Relaxed structures: SnGeS3Se

In SnGeS3Se, one S atom in 12 (next to 1 Ge and 2 Sn) was replaced by Cl, As or Br. All runs used one cell of 24 atoms, in which the atoms and the lattice relaxed.

SnGeS3Se (C2/m), relaxed in r2SCAN:
{"group": "C2/m", "cell": {"a": 12.526, "b": 7.134, "c": 7.392, "beta": 124.92}, "sites": [["Ge", "4e", 0.25, 0.25, 0], ["S", "4i", 0.2496, 0.5, 0.7741], ["S", "8j", 0.0129, 0.2503, 0.763], ["Se", "4i", 0.2398, 0.5, 0.2394], ["Sn", "2a", 0, 0, 0], ["Sn", "2c", 0, 0, 0.5]]}

Cl substituting for S (next to 1 Ge and 2 Sn) in SnGeS3Se (C2/m), 1 in 12, relaxed in r2SCAN:
24
Lattice="3.5108 -6.1828 0.0318 3.753 2.1719 5.9926 -7.3653 -4.3526 5.9074" pbc="T T T"
Se -0.056 -4.151 1.476
S 1.771 -7.177 1.611
S 3.461 -4.115 1.599
Ge 0.173 -1.96 2.825
Ge 1.739 -5.181 2.993
S -0.04 -6.218 4.415
S 1.664 -3.182 4.397
Se 3.479 -6.207 4.547
Cl -1.973 -3.249 4.549
Sn -0.002 -4.256 6.023
Se -0.077 -8.306 7.413
S -5.542 -5.348 7.412
S 1.722 -5.329 7.538
S -0.077 -2.183 7.517
S -1.798 -5.222 7.573
Sn -1.983 -9.387 8.946
Ge -1.849 -3.185 8.94
Sn 1.819 -3.208 8.924
Ge -0.095 -6.288 8.965
S 1.647 -7.322 10.32
S -3.592 -4.187 10.345
S -1.861 -7.244 10.364
Se -0.08 -4.233 10.486
Sn -0.114 -8.307 11.908

Cl substituting for S (next to 1 Ge and 2 Sn) in SnGeS3Se (C2/m), 1 in 12, relaxed in LDA:
24
Lattice="3.461 -6.0597 0.0152 3.6808 2.1334 5.8781 -7.2101 -4.222 5.7667" pbc="T T T"
S 3.409 -3.997 1.543
S -1.719 -1.041 1.562
Ge 0.173 -1.935 2.778
Ge 1.721 -5.087 2.921
S -0.031 -6.11 4.323
S 1.672 -3.059 4.289
Se -3.744 -6.234 4.427
Cl -1.921 -3.081 4.408
Se -0.028 -0.07 4.474
Sn 0.007 -4.133 5.883
Se -0.053 -8.094 7.187
S -5.381 -5.229 7.237
S 1.743 -5.208 7.347
S -0.074 -2.055 7.337
Se 3.644 -1.895 7.259
S -1.791 -5.092 7.39
Sn -1.915 -9.164 8.738
Ge -1.801 -3.074 8.74
Sn 1.798 -3.104 8.722
Ge -0.074 -6.12 8.762
S 1.679 -7.111 10.09
S -3.496 -4.106 10.13
S -1.841 -7.044 10.155
Sn -0.073 -8.106 11.644

As substituting for S (next to 1 Ge and 2 Sn) in SnGeS3Se (C2/m), 1 in 12, relaxed in r2SCAN:
24
Lattice="3.4987 -6.1356 0.0415 3.828 2.1967 6.0609 -7.3491 -4.3339 5.8478" pbc="T T T"
Se 0.009 -4.141 1.422
S 1.761 -7.115 1.619
S 3.489 -4.107 1.613
S 1.724 -1.066 1.607
Ge 1.75 -5.121 2.998
Ge 0.021 -2.035 2.986
Sn 5.407 -5.031 3.073
S 0.047 -6.206 4.384
S 1.775 -3.141 4.355
As -1.835 -2.993 4.393
Se 3.525 -6.102 4.592
Sn -0.002 -4.113 5.996
Sn 7.308 -3.932 6.095
Se -3.502 -2.149 7.361
S -1.733 -5.193 7.623
S 1.719 -5.187 7.576
S -0.05 -2.108 7.583
Ge -0.033 -6.208 8.979
Ge -1.763 -3.17 8.95
Sn 1.873 -3.055 8.986
S -1.758 -7.209 10.335
S -3.507 -4.158 10.323
S -1.79 -1.139 10.283
Se -0.029 -4.2 10.527

As substituting for S (next to 1 Ge and 2 Sn) in SnGeS3Se (C2/m), 1 in 12, relaxed in LDA:
24
Lattice="3.4153 -5.9911 0.0563 3.7785 2.1533 5.9352 -7.2058 -4.2649 5.7021" pbc="T T T"
S 1.677 -6.999 1.587
S 3.399 -3.973 1.575
S 1.724 -1.073 1.552
Ge 1.711 -5.029 2.945
Ge 0.032 -2.007 2.922
Sn 5.296 -4.913 3.014
S 0.048 -6.131 4.323
S 1.785 -3.05 4.269
Se -3.808 -6.276 4.428
As -1.87 -2.847 4.353
Se 3.448 -5.961 4.568
Sn 0.013 -4.01 5.861
Sn 7.169 -3.84 5.975
Se -3.402 -2.134 7.107
Se 3.78 -1.907 7.289
S -1.711 -5.125 7.433
S 1.735 -5.076 7.41
S -0.039 -2.005 7.413
Ge -1.714 -3.125 8.74
Ge 0.001 -6.074 8.775
Sn 1.843 -2.964 8.83
S -1.695 -1.117 10.047
S -1.743 -7.033 10.107
S -3.425 -4.14 10.088

Br substituting for S (next to 1 Ge and 2 Sn) in SnGeS3Se (C2/m), 1 in 12, relaxed in r2SCAN:
24
Lattice="3.5154 -6.2055 0.0257 3.7652 2.1901 6.0214 -7.3706 -4.3601 5.9137" pbc="T T T"
Se -0.035 -4.17 1.471
S 1.778 -7.185 1.607
S 3.476 -4.134 1.601
Ge 0.171 -1.969 2.838
Ge 1.755 -5.188 2.989
S -0.033 -6.219 4.415
S 1.685 -3.2 4.4
Se 3.489 -6.217 4.55
Br -2.067 -3.162 4.555
Sn 0.022 -4.27 6.043
Se -0.074 -8.315 7.448
S -5.543 -5.351 7.427
S -0.058 -2.196 7.532
S 1.737 -5.349 7.558
S -1.786 -5.231 7.6
Sn 1.839 -3.224 8.93
Sn -1.978 -9.415 8.968
Ge -0.101 -6.305 9.001
Ge -1.838 -3.191 8.967
S 1.651 -7.34 10.341
S -1.854 -7.267 10.394
S -3.582 -4.183 10.375
Se -0.067 -4.248 10.506
Sn -0.098 -8.324 11.942

Br substituting for S (next to 1 Ge and 2 Sn) in SnGeS3Se (C2/m), 1 in 12, relaxed in LDA:
24
Lattice="3.4611 -6.0793 0.011 3.696 2.1531 5.9103 -7.2197 -4.2369 5.7769" pbc="T T T"
S 3.422 -4.013 1.548
S -1.716 -1.019 1.557
Ge 0.171 -1.943 2.789
Ge 1.733 -5.093 2.921
Sn 5.304 -4.957 2.992
S -0.028 -6.114 4.326
S 1.687 -3.084 4.299
Se -3.749 -6.269 4.419
Br -2.033 -3.016 4.431
Se -0.023 -0.053 4.485
Sn -3.756 -10.274 5.775
Sn 0.023 -4.154 5.905
Se -0.054 -8.103 7.23
S -5.385 -5.236 7.258
Se 3.679 -1.896 7.289
S 1.749 -5.236 7.374
S -1.783 -5.102 7.426
S -0.055 -2.073 7.355
Sn 1.818 -3.124 8.733
Ge -0.084 -6.136 8.805
Ge -1.79 -3.079 8.772
S 1.681 -7.129 10.117
S -1.837 -7.069 10.194
S -3.484 -4.103 10.166
